Relaxed structures: Ta2Ir5RuGe4

Biaxial strain was applied to Ta2Ir5RuGe4 in the (001) plane. Positive strain is tensile. The atoms and the rest of the lattice relaxed, so that the only stress is the imposed one.

Ta2Ir5RuGe4 (I4/mmm), +0.8% biaxial strain in the (001) plane, relaxed in r2SCAN:
{"group": "I4/mmm", "cell": {"a": 4.143, "c": 20.623}, "sites": [["Ge", "8g", 0, 0.5, 0.0784], ["Ir", "2b", 0, 0, 0.5], ["Ir", "4e", 0, 0, 0.1523], ["Ir", "4e", 0, 0, 0.342], ["Ru", "2a", 0, 0, 0], ["Ta", "4d", 0, 0.5, 0.25]]}

Ta2Ir5RuGe4 (I4/mmm), +0.8% biaxial strain in the (001) plane, relaxed in PBEsol:
{"group": "I4/mmm", "cell": {"a": 4.129, "c": 20.554}, "sites": [["Ge", "8g", 0, 0.5, 0.0783], ["Ir", "2b", 0, 0, 0.5], ["Ir", "4e", 0, 0, 0.1534], ["Ir", "4e", 0, 0, 0.3418], ["Ru", "2a", 0, 0, 0], ["Ta", "4d", 0, 0.5, 0.25]]}

Ta2Ir5RuGe4 (I4/mmm), +0.8% biaxial strain in the (001) plane, relaxed in HSE06:
{"group": "I4/mmm", "cell": {"a": 4.132, "c": 20.536}, "sites": [["Ge", "8g", 0, 0.5, 0.0781], ["Ir", "2b", 0, 0, 0.5], ["Ir", "4e", 0, 0, 0.1516], ["Ir", "4e", 0, 0, 0.3431], ["Ru", "2a", 0, 0, 0], ["Ta", "4d", 0, 0.5, 0.25]]}

Ta2Ir5RuGe4 (I4/mmm), +1.6% biaxial strain in the (001) plane, relaxed in r2SCAN:
{"group": "I4/mmm", "cell": {"a": 4.176, "c": 20.472}, "sites": [["Ge", "8g", 0, 0.5, 0.0784], ["Ir", "2b", 0, 0, 0.5], ["Ir", "4e", 0, 0, 0.1518], ["Ir", "4e", 0, 0, 0.3423], ["Ru", "2a", 0, 0, 0], ["Ta", "4d", 0, 0.5, 0.25]]}

Ta2Ir5RuGe4 (I4/mmm), +1.6% biaxial strain in the (001) plane, relaxed in PBEsol:
{"group": "I4/mmm", "cell": {"a": 4.162, "c": 20.4}, "sites": [["Ge", "8g", 0, 0.5, 0.0783], ["Ir", "2b", 0, 0, 0.5], ["Ir", "4e", 0, 0, 0.153], ["Ir", "4e", 0, 0, 0.3421], ["Ru", "2a", 0, 0, 0], ["Ta", "4d", 0, 0.5, 0.25]]}

Ta2Ir5RuGe4 (I4/mmm), +1.6% biaxial strain in the (001) plane, relaxed in HSE06:
{"group": "I4/mmm", "cell": {"a": 4.165, "c": 20.39}, "sites": [["Ge", "8g", 0, 0.5, 0.0781], ["Ir", "2b", 0, 0, 0.5], ["Ir", "4e", 0, 0, 0.151], ["Ir", "4e", 0, 0, 0.3437], ["Ru", "2a", 0, 0, 0], ["Ta", "4d", 0, 0.5, 0.25]]}

Ta2Ir5RuGe4 (I4/mmm), +2.4% biaxial strain in the (001) plane, relaxed in r2SCAN:
{"group": "I4/mmm", "cell": {"a": 4.209, "c": 20.282}, "sites": [["Ge", "8g", 0, 0.5, 0.0784], ["Ir", "2b", 0, 0, 0.5], ["Ir", "4e", 0, 0, 0.151], ["Ir", "4e", 0, 0, 0.3427], ["Ru", "2a", 0, 0, 0], ["Ta", "4d", 0, 0.5, 0.25]]}

Ta2Ir5RuGe4 (I4/mmm), +2.4% biaxial strain in the (001) plane, relaxed in PBEsol:
{"group": "I4/mmm", "cell": {"a": 4.195, "c": 20.216}, "sites": [["Ge", "8g", 0, 0.5, 0.0783], ["Ir", "2b", 0, 0, 0.5], ["Ir", "4e", 0, 0, 0.1523], ["Ir", "4e", 0, 0, 0.3425], ["Ru", "2a", 0, 0, 0], ["Ta", "4d", 0, 0.5, 0.25]]}

Ta2Ir5RuGe4 (I4/mmm), +2.4% biaxial strain in the (001) plane, relaxed in HSE06:
{"group": "I4/mmm", "cell": {"a": 4.197, "c": 20.21}, "sites": [["Ge", "8g", 0, 0.5, 0.0782], ["Ir", "2b", 0, 0, 0.5], ["Ir", "4e", 0, 0, 0.1503], ["Ir", "4e", 0, 0, 0.345], ["Ru", "2a", 0, 0, 0], ["Ta", "4d", 0, 0.5, 0.25]]}

Ta2Ir5RuGe4 (I4/mmm), +2.4% biaxial strain in the (001) plane, other dimensions held, relaxed in r2SCAN:
{"group": "I4/mmm", "cell": {"a": 4.209, "c": 20.765}, "sites": [["Ge", "8g", 0, 0.5, 0.0784], ["Ir", "2b", 0, 0, 0.5], ["Ir", "4e", 0, 0, 0.1511], ["Ir", "4e", 0, 0, 0.3406], ["Ru", "2a", 0, 0, 0], ["Ta", "4d", 0, 0.5, 0.25]]}

Ta2Ir5RuGe4 (I4/mmm), +2.4% biaxial strain in the (001) plane, other dimensions held, relaxed in PBEsol:
{"group": "I4/mmm", "cell": {"a": 4.195, "c": 20.701}, "sites": [["Ge", "8g", 0, 0.5, 0.0784], ["Ir", "2b", 0, 0, 0.5], ["Ir", "4e", 0, 0, 0.1528], ["Ir", "4e", 0, 0, 0.3407], ["Ru", "2a", 0, 0, 0], ["Ta", "4d", 0, 0.5, 0.25]]}

Ta2Ir5RuGe4 (I4/mmm), +2.4% biaxial strain in the (001) plane, other dimensions held, relaxed in HSE06:
{"group": "I4/mmm", "cell": {"a": 4.197, "c": 20.671}, "sites": [["Ge", "8g", 0, 0.5, 0.0782], ["Ir", "2b", 0, 0, 0.5], ["Ir", "4e", 0, 0, 0.1508], ["Ir", "4e", 0, 0, 0.3426], ["Ru", "2a", 0, 0, 0], ["Ta", "4d", 0, 0.5, 0.25]]}
